Relaxed structures: Ba4SbBr5

Films of Ba4SbBr5 with (110) faces were cut to different thicknesses. Each has the bulk's composition, and bare surfaces. Indices refer to the conventional cell of the ordered crystal (C2/m). The in-plane lattice was held at the bulk's, and all atoms relaxed.

Ba4SbBr5 (C2/m), relaxed in r2SCAN+D3(BJ):
{"group": "C2/m", "cell": {"a": 19.469, "b": 4.967, "c": 8.541, "beta": 105.1}, "sites": [["Ba", "4i", 0.0655, 0.5, 0.8005], ["Ba", "4i", 0.1543, 0, 0.2953], ["Br", "2c", 0, 0, 0.5], ["Br", "4i", 0.1687, 0.5, 0.5511], ["Br", "4i", 0.2019, 0.5, 0.1079], ["Sb", "2a", 0, 0, 0]]}

The (110) surface of Ba4SbBr5 (C2/m), 4.7 Å film, relaxed in HSE06:
10
Lattice="8.5513 -0.0003 0 -2.5441 9.9383 0 0 0 17.1418" pbc="T T F"
Br 1.952 6.88 6.802
Br 6.018 6.561 7.087
Ba -0.393 8.679 8.156
Ba 2.025 3.906 8.497
Sb 0 1.266 8.571
Br 4.276 1.266 8.571
Ba 3.982 8.565 8.645
Ba 6.4 3.792 8.986
Br -0.01 5.91 10.055
Br 4.055 5.591 10.34

The (110) surface of Ba4SbBr5 (C2/m), 4.7 Å film, relaxed in PBEsol:
10
Lattice="8.4173 0.0002 0 -2.5037 9.7236 0 0 0 17.1418" pbc="T T F"
Br 1.95 6.715 6.778
Br 5.877 6.388 7.128
Ba -0.383 8.466 8.124
Ba 2.031 3.832 8.437
Sb 0 1.239 8.571
Br 4.209 1.239 8.571
Ba 3.883 8.37 8.705
Ba 6.297 3.736 9.017
Br 0.036 5.814 10.014
Br 3.964 5.487 10.363

The (110) surface of Ba4SbBr5 (C2/m), 4.7 Å film, relaxed in r2SCAN:
10
Lattice="8.5709 0.003 0 -2.5461 9.846 0 0 0 17.1418" pbc="T T F"
Br 1.983 6.812 6.756
Br 5.997 6.454 7.1
Ba -0.396 8.585 8.095
Ba 2.056 3.878 8.451
Sb 0 1.255 8.571
Br 4.286 1.256 8.571
Ba 3.969 8.481 8.69
Ba 6.422 3.774 9.047
Br 0.029 5.905 10.042
Br 4.043 5.547 10.386

The (110) surface of Ba4SbBr5 (C2/m), 9.5 Å film, relaxed in HSE06:
20
Lattice="8.5513 -0.0003 0 -2.5441 9.9383 0 0 0 21.8918" pbc="T T F"
Br 2.553 6.817 6.759
Br 5.074 1.487 7.72
Br 6.243 6.268 7.923
Ba 2.791 3.744 8.152
Ba 0.15 8.333 8.21
Sb 0.827 1.101 8.778
Ba 4.361 8.799 8.755
Ba 7.048 3.321 9.758
Br 0.771 5.608 10.047
Br 1.828 9.319 10.895
Br 4.179 4.418 10.997
Br 5.236 8.129 11.845
Ba 1.503 0.478 12.133
Sb 7.724 2.698 13.114
Ba 1.646 4.938 13.137
Ba 5.76 0.056 13.74
Ba 5.858 5.404 13.682
Br -0.235 7.469 13.969
Br 3.477 2.312 14.172
Br 3.454 6.92 15.133

The (110) surface of Ba4SbBr5 (C2/m), 9.5 Å film, relaxed in PBEsol:
20
Lattice="8.4173 0.0002 0 -2.5037 9.7236 0 0 0 21.8918" pbc="T T F"
Br 2.567 6.636 6.771
Br 4.954 1.339 7.791
Br 6.179 6.091 7.956
Ba 2.767 3.661 8.175
Ba 0.206 8.177 8.209
Sb 0.808 1.066 8.837
Ba 4.301 8.537 8.836
Ba 6.919 3.269 9.751
Br 0.778 5.502 10.011
Br 1.796 9.079 10.92
Br 4.117 4.362 10.972
Br 5.136 7.939 11.881
Ba 1.498 0.448 12.14
Sb 7.61 2.652 13.055
Ba 1.613 4.904 13.056
Ba 5.65 0.056 13.716
Ba 5.708 5.264 13.683
Br -0.265 7.351 13.936
Br 3.463 2.378 14.101
Br 3.347 6.805 15.121

The (110) surface of Ba4SbBr5 (C2/m), 9.5 Å film, relaxed in r2SCAN:
20
Lattice="8.5709 0.003 0 -2.5461 9.846 0 0 0 21.8918" pbc="T T F"
Br 2.595 6.731 6.712
Br 5.044 1.369 7.725
Br 6.294 6.16 7.892
Ba 2.798 3.699 8.125
Ba 0.202 8.298 8.162
Sb 0.807 1.079 8.788
Ba 4.387 8.641 8.79
Ba 7.046 3.308 9.744
Br 0.778 5.587 10.01
Br 1.846 9.215 10.923
Br 4.181 4.398 10.968
Br 5.248 8.026 11.882
Ba 1.526 0.46 12.147
Sb 7.766 2.688 13.104
Ba 1.639 4.972 13.101
Ba 5.825 5.315 13.73
Ba 5.774 0.069 13.767
Br -0.268 7.453 13.999
Br 3.528 2.399 14.167
Br 3.432 6.882 15.18

The (110) surface of Ba4SbBr5 (C2/m), 14.2 Å film, relaxed in HSE06:
30
Lattice="8.5513 -0.0003 0 -2.5441 9.9383 0 0 0 26.6417" pbc="T T F"
Br 2.449 6.789 6.718
Br 6.21 6.542 7.078
Ba -0.039 8.402 7.787
Ba 2.355 3.702 7.936
Sb 0.449 1.047 8.587
Br 4.568 1.087 8.747
Ba 4.384 8.307 9.026
Br 0.306 5.5 9.78
Br 4.151 4.992 10.234
Ba 6.844 3.008 10.325
Ba 2.11 0.601 11.552
Br 2.161 8.474 11.583
Br 6.041 8.114 11.877
Ba 1.911 5.306 12.664
Sb 0 2.533 13.321
Br 4.276 2.533 13.321
Ba 4.096 9.698 13.978
Br -0.034 6.89 14.765
Ba 6.441 4.465 15.09
Br 3.846 6.53 15.059
Ba 1.708 2.057 16.317
Br 4.4 0.074 16.407
Br 5.701 9.504 16.861
Ba 1.623 6.697 17.615
Br 3.983 3.979 17.895
Sb -0.449 4.019 18.055
Ba 6.196 1.364 18.706
Ba 6.046 6.602 18.854
Br -0.203 8.462 19.564
Br 3.558 8.215 19.924

The (110) surface of Ba4SbBr5 (C2/m), 14.2 Å film, relaxed in PBEsol:
30
Lattice="8.4173 0.0002 0 -2.5037 9.7236 0 0 0 26.6417" pbc="T T F"
Br 2.35 6.653 6.813
Br 6.049 6.212 7.345
Ba 2.336 3.607 8.011
Ba -0.106 8.089 8.087
Sb 0.376 1.025 8.648
Br 4.42 1.061 8.902
Ba 4.229 8.125 9.096
Br 0.337 5.352 9.894
Br 4.035 4.899 10.33
Ba 6.689 2.984 10.378
Ba 2.076 0.612 11.55
Br 2.079 8.253 11.601
Br 5.974 7.898 11.838
Ba 1.901 5.184 12.74
Sb 0 2.478 13.321
Br 4.209 2.478 13.321
Ba 4.013 9.496 13.901
Br -0.061 6.782 14.804
Br 3.835 6.427 15.04
Ba 6.342 4.345 15.092
Br 4.383 0.058 16.311
Ba 1.729 1.973 16.264
Br 5.576 9.328 16.747
Ba 1.685 6.556 17.545
Br 3.998 3.895 17.74
Sb -0.376 3.931 17.994
Ba 6.081 1.349 18.631
Ba 6.02 6.591 18.555
Br -0.135 8.468 19.297
Br 3.564 8.027 19.828

The (110) surface of Ba4SbBr5 (C2/m), 14.2 Å film, relaxed in r2SCAN:
30
Lattice="8.5709 0.003 0 -2.5461 9.846 0 0 0 26.6417" pbc="T T F"
Br 2.414 6.751 6.693
Br 6.18 6.293 7.213
Ba 2.369 3.653 7.908
Ba -0.101 8.232 7.899
Sb 0.4 1.035 8.574
Br 4.527 1.069 8.784
Ba 4.334 8.217 9.027
Br 0.336 5.465 9.816
Ba 6.828 3.032 10.313
Br 4.103 4.943 10.267
Ba 2.107 0.602 11.534
Br 2.152 8.391 11.583
Br 6.086 7.973 11.836
Ba 1.917 5.261 12.707
Sb 0.001 2.51 13.321
Br 4.286 2.511 13.321
Ba 4.109 9.607 13.934
Br -0.059 6.895 14.805
Ba 6.465 4.42 15.108
Br 3.875 6.477 15.058
Ba 1.744 1.991 16.329
Br 4.47 0.079 16.375
Br 5.691 9.403 16.826
Ba 1.692 6.652 17.615
Br 4.046 3.953 17.857
Sb -0.398 3.984 18.068
Ba 6.203 1.369 18.734
Ba 6.128 6.637 18.743
Br -0.154 8.575 19.429
Br 3.612 8.117 19.949

The (110) surface of Ba4SbBr5 (C2/m), 19.0 Å film, relaxed in HSE06:
40
Lattice="8.5513 -0.0003 0 -2.5441 9.9383 0 0 0 31.3917" pbc="T T F"
Br 2.236 6.956 6.681
Br 5.99 6.612 7.016
Ba 2.207 3.835 7.813
Ba -0.273 8.376 7.934
Sb 0.333 1.188 8.524
Br 4.454 1.076 8.815
Ba 4.216 8.456 8.952
Br 0.208 5.536 9.76
Br 4.02 5.014 10.15
Ba 6.74 3.048 10.367
Ba 2.185 0.779 11.411
Br 6.314 8.088 11.491
Br 2.272 8.56 11.751
Ba 1.829 5.306 12.624
Sb -0.064 2.472 13.304
Br 4.118 2.802 13.356
Ba 4.609 9.327 13.987
Br -0.263 6.81 14.639
Br 3.762 6.293 15.132
Ba 6.467 4.263 15.368
Ba 2.085 2.069 16.023
Br 4.789 0.039 16.26
Br -2.281 9.46 16.753
Ba 1.398 6.943 17.405
Br 4.433 3.53 18.035
Sb 0.063 3.86 18.088
Ba 6.722 1.026 18.767
Br 3.735 7.711 19.641
Br -0.307 8.183 19.901
Ba 6.366 5.553 19.981
Ba 1.811 3.284 21.025
Br 4.531 1.319 21.242
Br 8.343 0.796 21.632
Ba 1.791 7.815 22.439
Br 4.098 5.256 22.576
Sb -0.333 5.145 22.868
Ba 6.28 7.894 23.458
Ba 6.344 2.497 23.579
Br 0.017 9.659 24.375
Br 3.771 9.314 24.711

The (110) surface of Ba4SbBr5 (C2/m), 19.0 Å film, relaxed in PBEsol:
40
Lattice="8.4173 0.0002 0 -2.5037 9.7236 0 0 0 31.3917" pbc="T T F"
Br 2.1 6.787 6.861
Br 5.77 6.268 7.271
Ba 2.22 3.699 7.946
Ba -0.408 8.055 8.211
Sb 0.268 1.141 8.669
Br 4.329 1.044 8.935
Ba 4.042 8.233 9.08
Br 0.21 5.302 9.884
Br 3.906 4.941 10.306
Ba 6.566 2.936 10.525
Br 6.35 7.805 11.354
Ba 2.194 0.748 11.468
Br 2.349 8.393 11.949
Ba 1.729 5.189 12.706
Br 4.045 2.8 13.315
Sb -0.066 2.311 13.398
Ba 4.859 8.838 14.072
Br -0.569 6.71 14.529
Br 3.509 6.056 15.303
Ba 6.282 4.06 15.387
Ba 2.135 2.136 16.005
Br 4.908 0.14 16.089
Br -1.935 9.209 16.862
Ba 1.055 7.081 17.32
Sb 0.067 3.885 17.993
Br 4.372 3.395 18.077
Ba 6.688 1.007 18.686
Br 3.565 7.527 19.442
Ba 6.224 5.447 19.923
Br -0.436 8.115 20.037
Ba 1.851 3.26 20.867
Br 4.512 1.255 21.086
Br -0.21 0.894 21.508
Ba 1.871 7.686 22.312
Br 4.089 5.151 22.456
Sb -0.268 5.054 22.723
Ba 6.322 7.864 23.181
Ba 6.198 2.497 23.445
Br 0.143 9.652 24.121
Br 3.814 9.133 24.531

The (110) surface of Ba4SbBr5 (C2/m), 19.0 Å film, relaxed in r2SCAN:
40
Lattice="8.5709 0.003 0 -2.5461 9.846 0 0 0 31.3917" pbc="T T F"
Br 2.146 6.885 6.693
Br 5.904 6.345 7.108
Ba 2.237 3.742 7.789
Ba -0.406 8.183 8.029
Sb 0.271 1.154 8.527
Br 4.41 1.043 8.816
Ba 4.136 8.327 8.953
Br 0.221 5.402 9.778
Br 3.971 4.979 10.188
Ba 6.701 2.985 10.415
Br 6.437 7.911 11.307
Ba 2.217 0.759 11.386
Br 2.385 8.507 11.872
Ba 1.769 5.262 12.64
Sb -0.06 2.355 13.344
Br 4.126 2.82 13.278
Ba 4.919 8.988 14.04
Br -0.531 6.798 14.517
Br 3.599 6.141 15.268
Ba 6.417 4.117 15.375
Ba 2.156 2.16 16.017
Br 4.974 0.136 16.124
Br -2.012 9.322 16.875
Ba 1.109 7.135 17.352
Sb 0.062 3.919 18.047
Br 4.447 3.457 18.114
Ba 6.804 1.015 18.751
Br 3.642 7.617 19.52
Ba 6.356 5.518 20.006
Br -0.409 8.213 20.085
Ba 1.872 3.292 20.977
Br 4.602 1.298 21.204
Br -0.219 0.872 21.614
Ba 1.891 7.796 22.439
Br 4.164 5.234 22.576
Sb -0.268 5.12 22.865
Ba 6.433 7.941 23.363
Ba 6.336 2.536 23.602
Br 0.123 9.778 24.283
Br 3.881 9.238 24.699

The (110) surface of Ba4SbBr5 (C2/m), 19.0 Å film, relaxed in r2SCAN+D3(BJ):
40
Lattice="8.54 0.0015 0 -2.5387 9.7208 0 0 0 31.3917" pbc="T T F"
Br 2.163 6.816 6.688
Br 5.87 6.095 7.232
Ba 2.305 3.689 7.809
Ba -0.423 8.045 8.013
Sb 0.281 1.135 8.529
Br 4.409 1.032 8.833
Ba 4.115 8.201 9
Br 0.289 5.354 9.796
Br 3.956 4.911 10.267
Ba 6.698 2.983 10.413
Br 6.431 7.767 11.305
Ba 2.224 0.739 11.393
Br 2.401 8.422 11.913
Ba 1.761 5.205 12.678
Sb -0.06 2.317 13.347
Br 4.115 2.772 13.291
Ba 4.943 8.831 14.047
Br -0.561 6.738 14.502
Br 3.565 6.046 15.309
Ba 6.381 4.049 15.381
Ba 2.16 2.146 16.011
Br 4.976 0.149 16.083
Br -1.976 9.177 16.89
Ba 1.059 7.085 17.344
Sb 0.061 3.878 18.044
Br 4.426 3.424 18.101
Ba 6.78 0.991 18.713
Br 3.601 7.494 19.479
Ba 6.317 5.456 19.998
Br -0.428 8.149 20.086
Ba 1.843 3.212 20.979
Br 4.585 1.285 21.125
Br 8.252 0.841 21.596
Ba 1.887 7.716 22.391
Br 4.132 5.164 22.559
Sb -0.28 5.059 22.863
Ba 6.425 7.872 23.378
Ba 6.236 2.507 23.583
Br 2.671 0.1 24.16
Br 3.839 9.1 24.704
